PbSiPAs (R3m)

This crystal was built from PbSnPAs (R3m; itself made from InP by substitution) by replacing Sn by Si.

Method
Structure relaxed by rev-vdW-DF2 in the program VASP.

Computing times, on virtual CPUs of a shared server
Method | k-points | One run
rev-vdW-DF2 (VASP) | 10×10×10 | 2.2 min on 1 CPU
r2SCAN (VASP) | 10×10×10 | 7.8 min on 1 CPU
One run is the wall time to compute the 4-atom cell from scratch, at fixed geometry with those k-points, plus any analysis of its bands, orbitals and charges, which differs between methods.

An atom moved by 0.9 Å as the cell relaxed, so its bonds may not be those that it was built with. A machine-learned potential finds that this structure, once disturbed, distorts and gains at least 82 meV per atom. The density of states is a broadened average over interpolated bands, and can be 20% or more from the value at the Fermi level itself. The formation energy's elemental references include orthorhombic P. The Fermi velocity is from interpolated bands, which at times puts it 10 to 20% too low.

Structure
Trigonal, R3m (No. 160, hexagonal axes), with a = 3.437 Å, c = 27.486 Å
P 3a (0, 0, 0.1311)
As 3a (0, 0, 0.5896)
Si 3a (0, 0, 0.5038)
Pb 3a (0, 0, 0.0255)

Properties
Formation energy (eV/atom): rev-vdW-DF2 gives 0.051
Volume per atom (Å³): rev-vdW-DF2 gives 23.43
Density of states at E_F (states/eV per atom): rev-vdW-DF2 gives 0.30
Mean Fermi velocity (10⁵ m/s): rev-vdW-DF2 gives 9.9

It has no band gap in rev-vdW-DF2, and the states at the Fermi level are mainly As p and Pb p.

Stability
In rev-vdW-DF2 it is unstable against its elements.